Relaxed structures: Co2Ag2Cu3

In Co2Ag2Cu3, one Ag atom in 10 (next to 4 Ag, 5 Co and 3 Cu) was replaced by Pd, Au or Pb. All runs used one cell of 35 atoms, in which the atoms and the lattice relaxed.

Co2Ag2Cu3 (Cm), spin-polarized, relaxed in r2SCAN:
{"group": "Cm", "cell": {"a": 8.748, "b": 2.68, "c": 7.838, "beta": 93.02}, "sites": [["Ag", "2a", 0.1511, 0, 0.5591], ["Ag", "2a", 0.2101, 0.5, 0.8724], ["Co", "2a", 0.0657, 0.5, 0.2748], ["Co", "2a", 0.3735, 0.5, 0.4101], ["Cu", "2a", 0.2822, 0, 0.1593], ["Cu", "2a", 0.4295, 0, 0.711], ["Cu", "2a", 0.4878, 0.5, 0.0133]]}

Pd substituting for Ag (next to 4 Ag, 5 Co and 3 Cu) in Co2Ag2Cu3 (Cm), 1 in 10, spin-polarized, relaxed in PBEsol:
35
Lattice="0.6877 0 -7.8522 -4.2781 -6.5803 -0.05 -4.2781 6.5803 -0.05" pbc="T T T"
Ag -5.507 -2.632 -6.911
Ag -5.488 0 -6.903
Ag -5.507 2.632 -6.911
Ag -1.21 -1.313 -6.836
Ag -1.21 1.313 -6.836
Cu -3.196 -5.282 -5.599
Cu -3.191 -2.64 -5.622
Cu -3.159 0 -5.592
Cu -3.191 2.64 -5.622
Cu -3.196 5.282 -5.599
Ag -5.176 -3.951 -4.462
Ag -5.164 -1.318 -4.463
Ag -5.164 1.318 -4.463
Ag -5.176 3.951 -4.462
Pd -0.882 0 -4.374
Co -7.157 0 -3.296
Co -2.873 -3.947 -3.222
Co -2.846 -1.286 -3.239
Co -2.846 1.286 -3.239
Co -2.873 3.947 -3.222
Co -4.669 -5.277 -2.277
Co -4.659 -2.624 -2.258
Co -4.651 0 -2.251
Co -4.659 2.624 -2.258
Co -4.669 5.277 -2.277
Cu -2.301 -2.622 -1.26
Cu -6.582 -1.31 -1.314
Cu -6.582 1.31 -1.314
Cu -2.301 2.622 -1.26
Cu -2.303 0 -1.238
Cu -4.21 -3.951 -0.201
Cu -4.202 -1.32 -0.178
Cu -8.483 0 -0.244
Cu -4.202 1.32 -0.178
Cu -4.21 3.951 -0.201

Pd substituting for Ag (next to 4 Ag, 5 Co and 3 Cu) in Co2Ag2Cu3 (Cm), 1 in 10, spin-polarized, relaxed in r2SCAN:
35
Lattice="0.5811 0 -7.7693 -4.3743 -6.7047 -0.116 -4.3743 6.7047 -0.116" pbc="T T T"
Ag -5.717 -2.68 -6.95
Ag -5.717 2.68 -6.95
Ag -5.702 0 -6.947
Ag -1.323 -1.335 -6.805
Ag -1.323 1.335 -6.805
Cu -3.364 -5.386 -5.608
Cu -3.351 -2.69 -5.629
Cu -3.322 0 -5.605
Cu -3.351 2.69 -5.629
Cu -3.364 5.386 -5.608
Ag -5.378 -4.028 -4.494
Ag -5.374 -1.344 -4.497
Ag -5.374 1.344 -4.497
Ag -5.378 4.028 -4.494
Pd -1.004 0 -4.319
Co -7.423 0 -3.423
Co -3.037 -4.001 -3.278
Co -3.017 -1.313 -3.294
Co -3.017 1.313 -3.294
Co -3.037 4.001 -3.278
Co -4.787 -5.373 -2.279
Co -4.784 -2.671 -2.263
Co -4.773 0 -2.262
Co -4.784 2.671 -2.263
Co -4.787 5.373 -2.279
Cu -6.752 -1.335 -1.437
Cu -6.752 1.335 -1.437
Cu -2.37 -2.668 -1.306
Cu -2.372 0 -1.296
Cu -2.37 2.668 -1.306
Cu -8.633 0 -0.335
Cu -4.261 -4.027 -0.223
Cu -4.249 -1.344 -0.199
Cu -4.249 1.344 -0.199
Cu -4.261 4.027 -0.223

Au substituting for Ag (next to 4 Ag, 5 Co and 3 Cu) in Co2Ag2Cu3 (Cm), 1 in 10, spin-polarized, relaxed in PBEsol:
35
Lattice="0.6778 0 -7.8632 -4.2805 -6.6041 -0.0557 -4.2805 6.6041 -0.0557" pbc="T T T"
Ag -5.51 -2.638 -6.926
Ag -1.222 -1.321 -6.87
Ag -5.505 0 -6.924
Ag -1.222 1.321 -6.87
Ag -5.51 2.638 -6.926
Cu -3.197 -5.288 -5.624
Cu -3.195 -2.645 -5.638
Cu -3.185 0 -5.627
Cu -3.195 2.645 -5.638
Cu -3.197 5.288 -5.624
Ag -5.176 -3.947 -4.481
Ag -5.178 -1.318 -4.476
Ag -5.178 1.318 -4.476
Ag -5.176 3.947 -4.481
Au -0.898 0 -4.385
Co -7.154 0 -3.282
Co -2.871 -3.951 -3.223
Co -2.875 -1.328 -3.234
Co -2.875 1.328 -3.234
Co -2.871 3.951 -3.223
Co -4.666 -5.264 -2.269
Co -4.67 -2.641 -2.264
Co -4.666 0 -2.267
Co -4.67 2.641 -2.264
Co -4.666 5.264 -2.269
Cu -2.308 -2.638 -1.254
Cu -6.585 -1.321 -1.318
Cu -2.304 0 -1.263
Cu -6.585 1.321 -1.318
Cu -2.308 2.638 -1.254
Cu -8.484 0 -0.268
Cu -4.208 -3.961 -0.197
Cu -4.206 -1.319 -0.197
Cu -4.206 1.319 -0.197
Cu -4.208 3.961 -0.197

Au substituting for Ag (next to 4 Ag, 5 Co and 3 Cu) in Co2Ag2Cu3 (Cm), 1 in 10, spin-polarized, relaxed in r2SCAN:
35
Lattice="0.6305 0 -7.8711 -4.3418 -6.7129 -0.0869 -4.3418 6.7129 -0.0869" pbc="T T T"
Ag -5.632 -2.682 -6.987
Ag -5.622 0 -6.984
Ag -5.632 2.682 -6.987
Ag -1.278 -1.344 -6.898
Ag -1.278 1.344 -6.898
Cu -3.285 -5.378 -5.665
Cu -3.282 -2.693 -5.682
Cu -3.267 0 -5.669
Cu -3.282 2.693 -5.682
Cu -3.285 5.378 -5.665
Ag -5.289 -4.011 -4.526
Ag -5.287 -1.34 -4.525
Ag -5.287 1.34 -4.525
Ag -5.289 4.011 -4.526
Au -0.948 0 -4.399
Co -7.297 0 -3.362
Co -2.96 -4.015 -3.268
Co -2.96 -1.342 -3.279
Co -2.96 1.342 -3.279
Co -2.96 4.015 -3.268
Co -4.749 -5.362 -2.281
Co -4.745 -2.675 -2.279
Co -4.75 0 -2.276
Co -4.745 2.675 -2.279
Co -4.749 5.362 -2.281
Cu -6.696 -1.342 -1.375
Cu -6.696 1.342 -1.375
Cu -2.351 -2.681 -1.282
Cu -2.357 0 -1.281
Cu -2.351 2.681 -1.282
Cu -8.586 0 -0.304
Cu -4.249 -4.025 -0.211
Cu -4.245 -1.343 -0.202
Cu -4.245 1.343 -0.202
Cu -4.249 4.025 -0.211

Pb substituting for Ag (next to 4 Ag, 5 Co and 3 Cu) in Co2Ag2Cu3 (Cm), 1 in 10, spin-polarized, relaxed in PBEsol:
35
Lattice="0.6654 0 -7.8803 -4.2982 -6.6531 -0.0643 -4.2982 6.6531 -0.0643" pbc="T T T"
Ag -5.514 -2.656 -6.95
Ag -5.562 0 -6.966
Ag -5.514 2.656 -6.95
Ag -1.235 -1.335 -6.939
Ag -1.235 1.335 -6.939
Cu -3.204 -5.29 -5.682
Cu -3.2 -2.645 -5.654
Cu -3.256 0 -5.724
Cu -3.2 2.645 -5.654
Cu -3.204 5.29 -5.682
Ag -5.19 -3.937 -4.51
Ag -5.226 -1.314 -4.494
Ag -5.226 1.314 -4.494
Ag -5.19 3.937 -4.51
Pb -0.945 0 -4.336
Co -2.886 -3.969 -3.232
Co -2.942 -1.406 -3.231
Co -7.182 0 -3.243
Co -2.942 1.406 -3.231
Co -2.886 3.969 -3.232
Co -4.713 -2.672 -2.262
Co -4.708 0 -2.297
Co -4.713 2.672 -2.262
Co -4.665 -5.212 -2.232
Co -4.665 5.212 -2.232
Cu -2.334 -2.675 -1.255
Cu -6.609 -1.346 -1.321
Cu -2.304 0 -1.321
Cu -6.609 1.346 -1.321
Cu -2.334 2.675 -1.255
Cu -8.513 0 -0.319
Cu -4.203 -3.968 -0.164
Cu -4.22 -1.309 -0.229
Cu -4.22 1.309 -0.229
Cu -4.203 3.968 -0.164
